Crystal record: SrMgRh2N2 (P4/mmm)

SrMgRh2N2 was modelled from CaRhN (P4/mmm) by replacing 50% of the Ca by Mg in an ordered pattern, then replacing Ca by Sr.

Our DFT code relaxed the cell in PBEsol, with our DFT code's soft PAW datasets, plane waves to 420 eV, Gaussian smearing of 0.1 eV. A copy was also relaxed with the hybrid HSE06 (our DFT code), the machine-learned potential PET-OMAD-S and r2SCAN (our DFT code).

Computing times, on virtual CPUs of a shared AMD EPYC server
Method | k-points | One run
PBEsol (our DFT code) | 7×7×9 | 26 s on 1 CPU
r2SCAN (our DFT code) | 7×7×9 | 18 s on 1 CPU
HSE06 (our DFT code) | 6×6×7 | 47 s on 2 CPUs
HSE12s (our DFT code) | 6×6×7 | 50 s on 2 CPUs
RPA@r2SCAN (VASP) | n/a | not given
PET-OMAD-S | n/a | under 1 s on 1 CPU
One run is the wall time to compute the 6-atom cell from scratch, at fixed geometry with those k-points, plus any analysis of its bands, orbitals and charges, which differs between methods. The RPA's time for a cell covers about twenty starts of its program, on the primitive cell and several k-meshes, which count as one run.

A machine-learned potential finds that this structure, once disturbed, distorts and gains at least 90 meV per atom. PBEsol: This metal's shear constants change too much with the k-mesh or smearing to give. HSE06 tends to make a metal's bands too wide and its moments too large, so a GGA is often nearer to measurement. The density of states is a broadened average over interpolated bands, and can be 20% or more from the value at the Fermi level itself.

Tetragonal, P4/mmm (No. 123), with a = 5.030 Å, c = 3.736 Å
N 2f (0, 1/2, 0)
Mg 1a (0, 0, 0)
Sr 1c (1/2, 1/2, 0)
Rh 2e (0, 1/2, 1/2)

At 0 K, PBEsol finds it unstable, with imaginary vibration at the zone centre (down to 52i cm⁻¹). The RPA's numerical error is about 5 meV per atom in a crystal with a clear gap and 15 in one without, or at times three times that, so it doesn't resolve smaller differences. In RPA@r2SCAN (VASP), at the PBEsol geometry and so with some strain energy, this crystal's formation energy from the elements is −0.216 eV/atom.

Method | Formation energy (eV/atom) | Volume per atom (Å³) | Bulk modulus (GPa) | Density of states at E_F (states/eV per atom)
PBEsol | −0.302 | 15.76 | n/a | 0.46
HSE06 | −0.255 | 16.29 | 109 | 0.29
PET-OMAD-S | −0.296 | 15.59 | 112 | n/a
r2SCAN | −0.325 | 16.13 | 111 | 0.43

It has no band gap in PBEsol. It has none in HSE06 or HSE12s either. Local-orbital WC in the program SIESTA disagrees on the formation energy, giving −0.491 eV/atom.